Relaxed structures: TaMo3Se8

One point defect at a time was put into TaMo3Se8: Se vacancy (site 3 of 4); Se-on-Mo antisite (site 2 of 2). The perfect cell has 36 atoms. Its lattice was held, and the atoms relaxed.

A neutral Se vacancy (site 3 of 4) in TaMo3Se8 (P-6m2), 36-atom cell, relaxed in PBE+D3(BJ) (GPAW):
{"group": "P31m", "cell": {"a": 5.741, "c": 25.315}, "sites": [["Mo", "1a", 0, 0, 0.5005], ["Mo", "2b", "1/3", "2/3", 0.5005], ["Mo", "3c", 0, 0.6645, 0.7489], ["Mo", "3c", 0, 0.6667, 0.2509], ["Se", "1a", 0, 0, 0.1853], ["Se", "1a", 0, 0, 0.3165], ["Se", "1a", 0, 0, 0.812], ["Se", "2b", "1/3", "2/3", 0.1853], ["Se", "2b", "1/3", "2/3", 0.3165], ["Se", "2b", "1/3", "2/3", 0.6832], ["Se", "2b", "1/3", "2/3", 0.8148], ["Se", "3c", 0, 0.6664, 0.0679], ["Se", "3c", 0, 0.6666, 0.4349], ["Se", "3c", 0, 0.667, 0.5661], ["Se", "3c", 0, 0.6672, 0.932], ["Ta", "1a", 0, 0, 0.0001], ["Ta", "2b", "1/3", "2/3", 0.9998]]}

A neutral Se-on-Mo antisite (site 2 of 2) in TaMo3Se8 (P-6m2), 36-atom cell, relaxed in PBE+D3(BJ) (GPAW):
{"group": "Amm2", "cell": {"a": 25.315, "b": 9.944, "c": 5.741}, "sites": [["Mo", "4c", 0.251, 0, 0.9957], ["Mo", "4e", 0.5, 0.1597, 0.8235], ["Mo", "8f", 0.2511, 0.1666, 0.4955], ["Se", "2b", 0.5, 0, 0.4437], ["Se", "4c", 0.0679, 0, 0.9951], ["Se", "4c", 0.1854, 0, 0.329], ["Se", "4c", 0.3167, 0, 0.3287], ["Se", "4c", 0.4328, 0, 0.9815], ["Se", "8f", 0.0679, 0.1667, 0.4951], ["Se", "8f", 0.1854, 0.1667, 0.8288], ["Se", "8f", 0.3165, 0.1663, 0.8291], ["Se", "8f", 0.4317, 0.1857, 0.4988], ["Ta", "2a", 0, 0, 0.3284], ["Ta", "4d", 0, 0.1667, 0.8284]]}
